Relaxed structures: Zn2SiGePAs3

In Zn2SiGePAs3, every Zn atom was replaced by Cd or Hg. Each began in the structure of Zn2SiGePAs3, and the atoms and the lattice relaxed within its symmetry.

Zn2SiGePAs3 (P1), relaxed in r2SCAN+D3(BJ)-ATM (our DFT code):
8
Lattice="-2.7884 -6.1033 0.0067 2.7809 -6.0999 0.0077 0.0024 2.5036 4.9527" pbc="T T T"
Zn -0.005 -10.377 0.698
As -1.303 -2.439 1.276
Ge 0.073 -6.663 1.884
P 1.369 -4.81 2.5
Si 0.079 -3.043 3.083
As -1.375 -7.314 3.714
Zn 0.003 0.685 4.269
As -1.301 -3.587 4.918

Zn2SiGePAs3 (P1), relaxed in HSE06 (VASP):
8
Lattice="-2.8104 -6.1312 -0.0007 2.8029 -6.1278 0.0002 0.0024 2.5211 4.9912" pbc="T T T"
Zn -0.004 -10.421 0.686
As -1.313 -2.44 1.3
Ge 0.073 -6.689 1.89
P 1.361 -4.829 2.513
Si 0.08 -3.056 3.101
As -1.387 -7.352 3.715
Zn 0.004 0.691 4.304
As -1.293 -3.598 4.949

Cd2SiGePAs3 (P1), relaxed in r2SCAN+D3(BJ)-ATM (our DFT code):
8
Lattice="-2.9493 -6.1822 -0.1088 2.9415 -6.1787 -0.1076 0.0026 2.6302 5.2264" pbc="T T T"
Cd -0.004 -10.498 0.532
As -1.371 -2.372 1.434
Ge 0.071 -6.714 1.841
P 1.279 -4.823 2.521
Si 0.079 -3.026 3.169
As -1.447 -7.418 3.603
Cd 0.005 0.779 4.478
As -1.213 -3.536 5.074

Hg2SiGePAs3 (P1), relaxed in PBEsol (our DFT code):
8
Lattice="-2.9303 -6.2448 -0.0564 2.9224 -6.2413 -0.0544 0.0034 2.6128 5.2054" pbc="T T T"
Hg -0.011 -10.596 0.663
As -1.339 -2.411 1.424
Ge 0.07 -6.807 1.893
P 1.286 -4.897 2.564
Si 0.079 -3.083 3.204
As -1.422 -7.524 3.698
Hg 0.001 0.744 4.428
As -1.245 -3.614 5.107

Hg2SiGePAs3 (P1), relaxed in r2SCAN+D3(BJ)-ATM (our DFT code):
8
Lattice="-2.9358 -6.2187 -0.0756 2.9296 -6.216 -0.0757 0.0012 2.6188 5.2161" pbc="T T T"
Hg -0.013 -10.547 0.622
As -1.344 -2.39 1.435
Ge 0.071 -6.775 1.872
P 1.273 -4.871 2.549
Si 0.077 -3.063 3.196
As -1.428 -7.489 3.655
Hg 0.003 0.759 4.438
As -1.227 -3.58 5.1

Hg2SiGePAs3 (P1), relaxed in HSE06 (VASP):
8
Lattice="-2.9407 -6.2512 -0.0657 2.9324 -6.2475 -0.0642 0.003 2.6233 5.2235" pbc="T T T"
Hg -0.011 -10.609 0.624
As -1.358 -2.407 1.45
Ge 0.071 -6.803 1.89
P 1.28 -4.897 2.564
Si 0.08 -3.084 3.204
As -1.435 -7.529 3.67
Hg 0 0.748 4.47
As -1.22 -3.612 5.114

Cd2SiGePAs3 (P1), held on the lattice of Zn2SiGePAs3, relaxed in r2SCAN (our DFT code):
8
Lattice="-2.7995 -6.1273 0.0066 2.7919 -6.1238 0.0076 0.0024 2.5135 4.9725" pbc="T T T"
Cd 0.003 -10.407 0.739
As -1.279 -2.367 1.394
Ge 0.062 -6.702 1.879
P 1.199 -4.833 2.506
Si 0.069 -3.048 3.108
As -1.351 -7.425 3.617
Cd 0.014 0.682 4.249
As -1.186 -3.595 4.941

Cd2SiGePAs3 (P1), held on the lattice of Zn2SiGePAs3, relaxed in PBEsol (our DFT code):
8
Lattice="-2.7901 -6.1145 0.0129 2.782 -6.1108 0.0142 0.0028 2.503 4.9539" pbc="T T T"
Cd 0.01 -10.347 0.829
As -1.22 -2.34 1.354
Ge 0.05 -6.708 1.848
P 1.155 -4.829 2.512
Si 0.053 -3.029 3.128
As -1.292 -7.444 3.645
Cd 0.037 0.641 4.155
As -1.253 -3.585 4.93

Cd2SiGePAs3 (P1), held on the lattice of Zn2SiGePAs3, relaxed in r2SCAN+D3(BJ)-ATM (our DFT code):
8
Lattice="-2.7884 -6.1034 0.0067 2.7809 -6.1 0.0077 0.0024 2.5036 4.9527" pbc="T T T"
Cd 0.005 -10.359 0.752
As -1.265 -2.351 1.383
Ge 0.059 -6.679 1.865
P 1.184 -4.816 2.499
Si 0.065 -3.033 3.101
As -1.335 -7.404 3.607
Cd 0.019 0.672 4.216
As -1.193 -3.579 4.922

Cd2SiGePAs3 (P1), held on the lattice of Zn2SiGePAs3, relaxed in HSE06 (VASP):
8
Lattice="-2.8105 -6.1313 -0.0007 2.803 -6.1278 0.0002 0.0024 2.5211 4.9914" pbc="T T T"
Cd -0.001 -10.417 0.707
As -1.297 -2.372 1.406
Ge 0.067 -6.697 1.884
P 1.212 -4.833 2.51
Si 0.072 -3.052 3.108
As -1.369 -7.422 3.608
Cd 0.013 0.693 4.283
As -1.175 -3.592 4.953
